Relaxed structures: TiAl

In TiAl, every Al atom was replaced by Cu or Ga. Each began in the structure of TiAl, and the atoms and the lattice relaxed within its symmetry.

TiCu (P4/mmm), relaxed in PW91 (SIESTA):
{"group": "P4/mmm", "cell": {"a": 2.725, "c": 3.838}, "sites": [["Cu", "1a", 0, 0, 0], ["Ti", "1d", 0.5, 0.5, 0.5]]}

TiCu (P4/mmm), held on the lattice of TiAl, spin-polarized, relaxed in PBEsol (our DFT code):
{"group": "P4/mmm", "cell": {"a": 2.794, "c": 4.041}, "sites": [["Cu", "1a", 0, 0, 0], ["Ti", "1d", 0.5, 0.5, 0.5]]}

TiCu (P4/mmm), held on the lattice of TiAl, spin-polarized, relaxed in r2SCAN (our DFT code) (doubtful):
{"group": "P4/mmm", "cell": {"a": 2.81, "c": 4.066}, "sites": [["Cu", "1a", 0, 0, 0], ["Ti", "1d", 0.5, 0.5, 0.5]]}

TiCu (P4/mmm), held on the lattice of TiAl, spin-polarized, relaxed in PW91 (SIESTA):
{"group": "P4/mmm", "cell": {"a": 2.824, "c": 4.101}, "sites": [["Cu", "1a", 0, 0, 0], ["Ti", "1d", 0.5, 0.5, 0.5]]}
